Relaxed structures: Ti2Si

In Ti2Si, a fraction x of the Si atoms was replaced by C. Every composition used one cell of 9 atoms with 3 of these sites, and the atoms and the lattice relaxed.

Ti2Si (P-62m), relaxed in r2SCAN (VASP):
{"group": "P-62m", "cell": {"a": 6.866, "c": 3.461}, "sites": [["Si", "1a", 0, 0, 0], ["Si", "2d", "1/3", "2/3", 0.5], ["Ti", "3f", 0, 0.403, 0], ["Ti", "3g", 0, 0.7414, 0.5]]}

Ti2Si (P-62m), relaxed in PBEsol (ABINIT):
{"group": "P-62m", "cell": {"a": 6.832, "c": 3.422}, "sites": [["Si", "1a", 0, 0, 0], ["Si", "2d", "1/3", "2/3", 0.5], ["Ti", "3f", 0, 0.4024, 0], ["Ti", "3g", 0, 0.7401, 0.5]]}

Ti2Si (P-62m), relaxed in MS-PBEl (VASP):
{"group": "P-62m", "cell": {"a": 6.887, "c": 3.471}, "sites": [["Si", "1a", 0, 0, 0], ["Si", "2d", "1/3", "2/3", 0.5], ["Ti", "3f", 0, 0.4023, 0], ["Ti", "3g", 0, 0.7403, 0.5]]}

Ti6Si2C (P-62m), relaxed in PBEsol (ABINIT):
{"group": "P-62m", "cell": {"a": 6.666, "c": 3.237}, "sites": [["C", "1a", 0, 0, 0], ["Si", "2d", "1/3", "2/3", 0.5], ["Ti", "3f", 0, 0.3958, 0], ["Ti", "3g", 0, 0.7635, 0.5]]}

Ti6Si2C (P-62m), relaxed in MS-PBEl (VASP):
{"group": "P-62m", "cell": {"a": 6.739, "c": 3.259}, "sites": [["C", "1a", 0, 0, 0], ["Si", "2d", "1/3", "2/3", 0.5], ["Ti", "3f", 0, 0.3975, 0], ["Ti", "3g", 0, 0.7628, 0.5]]}

Ti6SiC2 (P-6), relaxed in PBEsol (ABINIT):
{"group": "P-6", "cell": {"a": 6.43, "c": 3.16}, "sites": [["C", "1a", 0, 0, 0], ["C", "1d", "1/3", "2/3", 0.5], ["Si", "1f", "2/3", "1/3", 0.5], ["Ti", "3j", 0.0327, 0.4255, 0], ["Ti", "3k", 0.012, 0.7627, 0.5]]}

Ti6SiC2 (P-6), relaxed in MS-PBEl (VASP):
{"group": "P-6", "cell": {"a": 6.51, "c": 3.184}, "sites": [["C", "1a", 0, 0, 0], ["C", "1d", "1/3", "2/3", 0.5], ["Si", "1f", "2/3", "1/3", 0.5], ["Ti", "3j", 0.0333, 0.4269, 0], ["Ti", "3k", 0.0096, 0.762, 0.5]]}

Ti2C (P-62m), relaxed in r2SCAN (VASP):
{"group": "P-62m", "cell": {"a": 6.111, "c": 3.225}, "sites": [["C", "1a", 0, 0, 0], ["C", "2d", "1/3", "2/3", 0.5], ["Ti", "3f", 0, 0.4087, 0], ["Ti", "3g", 0, 0.7456, 0.5]]}

Ti2C (P-62m), relaxed in PBEsol (ABINIT):
{"group": "P-62m", "cell": {"a": 6.06, "c": 3.197}, "sites": [["C", "1a", 0, 0, 0], ["C", "2d", "1/3", "2/3", 0.5], ["Ti", "3f", 0, 0.4097, 0], ["Ti", "3g", 0, 0.7455, 0.5]]}

Ti2C (P-62m), relaxed in MS-PBEl (VASP):
{"group": "P-62m", "cell": {"a": 6.125, "c": 3.232}, "sites": [["C", "1a", 0, 0, 0], ["C", "2d", "1/3", "2/3", 0.5], ["Ti", "3f", 0, 0.4091, 0], ["Ti", "3g", 0, 0.7461, 0.5]]}
